Relaxed structures: Cd3Zn4Te7

In Cd3Zn4Te7, every Te atom was replaced by S or Se. Each began in the structure of Cd3Zn4Te7, and the atoms and the lattice relaxed within its symmetry.

Cd3Zn4Te7 (R3m), relaxed in PBEsol (our DFT code):
{"group": "R3m", "cell": {"a": 4.41, "c": 76.127}, "sites": [["Cd", "3a", 0, 0, 0.0719], ["Cd", "3a", 0, 0, 0.2131], ["Cd", "3a", 0, 0, 0.9307], ["Te", "3a", 0, 0, 0.1086], ["Te", "3a", 0, 0, 0.2497], ["Te", "3a", 0, 0, 0.3911], ["Te", "3a", 0, 0, 0.5323], ["Te", "3a", 0, 0, 0.6793], ["Te", "3a", 0, 0, 0.8206], ["Te", "3a", 0, 0, 0.9674], ["Zn", "3a", 0, 0, 0.3566], ["Zn", "3a", 0, 0, 0.4978], ["Zn", "3a", 0, 0, 0.6448], ["Zn", "3a", 0, 0, 0.786]]}

Cd3Zn4Te7 (R3m), relaxed in LDA (CP2K):
{"group": "R3m", "cell": {"a": 4.38, "c": 75.661}, "sites": [["Cd", "3a", 0, 0, 0.072], ["Cd", "3a", 0, 0, 0.2131], ["Cd", "3a", 0, 0, 0.9308], ["Te", "3a", 0, 0, 0.1087], ["Te", "3a", 0, 0, 0.2498], ["Te", "3a", 0, 0, 0.391], ["Te", "3a", 0, 0, 0.5322], ["Te", "3a", 0, 0, 0.6793], ["Te", "3a", 0, 0, 0.8205], ["Te", "3a", 0, 0, 0.9675], ["Zn", "3a", 0, 0, 0.3566], ["Zn", "3a", 0, 0, 0.4977], ["Zn", "3a", 0, 0, 0.6448], ["Zn", "3a", 0, 0, 0.786]]}

Cd3Zn4S7 (R3m), relaxed in PBEsol (our DFT code):
{"group": "R3m", "cell": {"a": 3.913, "c": 67.996}, "sites": [["Cd", "3a", 0, 0, 0.0687], ["Cd", "3a", 0, 0, 0.7871], ["Cd", "3a", 0, 0, 0.9279], ["S", "3a", 0, 0, 0.0318], ["S", "3a", 0, 0, 0.1797], ["S", "3a", 0, 0, 0.3205], ["S", "3a", 0, 0, 0.4687], ["S", "3a", 0, 0, 0.6095], ["S", "3a", 0, 0, 0.7504], ["S", "3a", 0, 0, 0.891], ["Zn", "3a", 0, 0, 0.2138], ["Zn", "3a", 0, 0, 0.3546], ["Zn", "3a", 0, 0, 0.5026], ["Zn", "3a", 0, 0, 0.6435]]}

Cd3Zn4S7 (R3m), relaxed in LDA (CP2K):
{"group": "R3m", "cell": {"a": 3.881, "c": 67.634}, "sites": [["Cd", "3a", 0, 0, 0.0685], ["Cd", "3a", 0, 0, 0.7872], ["Cd", "3a", 0, 0, 0.9278], ["S", "3a", 0, 0, 0.0316], ["S", "3a", 0, 0, 0.1798], ["S", "3a", 0, 0, 0.3205], ["S", "3a", 0, 0, 0.469], ["S", "3a", 0, 0, 0.6097], ["S", "3a", 0, 0, 0.7504], ["S", "3a", 0, 0, 0.8909], ["Zn", "3a", 0, 0, 0.2138], ["Zn", "3a", 0, 0, 0.3545], ["Zn", "3a", 0, 0, 0.5028], ["Zn", "3a", 0, 0, 0.6435]]}

Cd3Zn4Se7 (R3m), relaxed in PBEsol (our DFT code):
{"group": "R3m", "cell": {"a": 4.106, "c": 71.157}, "sites": [["Cd", "3a", 0, 0, 0.072], ["Cd", "3a", 0, 0, 0.213], ["Cd", "3a", 0, 0, 0.9311], ["Se", "3a", 0, 0, 0.1089], ["Se", "3a", 0, 0, 0.2496], ["Se", "3a", 0, 0, 0.3907], ["Se", "3a", 0, 0, 0.5317], ["Se", "3a", 0, 0, 0.6794], ["Se", "3a", 0, 0, 0.8204], ["Se", "3a", 0, 0, 0.9679], ["Zn", "3a", 0, 0, 0.3565], ["Zn", "3a", 0, 0, 0.4975], ["Zn", "3a", 0, 0, 0.6451], ["Zn", "3a", 0, 0, 0.7861]]}

Cd3Zn4Se7 (R3m), relaxed in LDA (CP2K):
{"group": "R3m", "cell": {"a": 4.073, "c": 70.651}, "sites": [["Cd", "3a", 0, 0, 0.0688], ["Cd", "3a", 0, 0, 0.787], ["Cd", "3a", 0, 0, 0.9279], ["Se", "3a", 0, 0, 0.032], ["Se", "3a", 0, 0, 0.1796], ["Se", "3a", 0, 0, 0.3206], ["Se", "3a", 0, 0, 0.4684], ["Se", "3a", 0, 0, 0.6093], ["Se", "3a", 0, 0, 0.7503], ["Se", "3a", 0, 0, 0.8911], ["Zn", "3a", 0, 0, 0.2139], ["Zn", "3a", 0, 0, 0.3549], ["Zn", "3a", 0, 0, 0.5025], ["Zn", "3a", 0, 0, 0.6435]]}
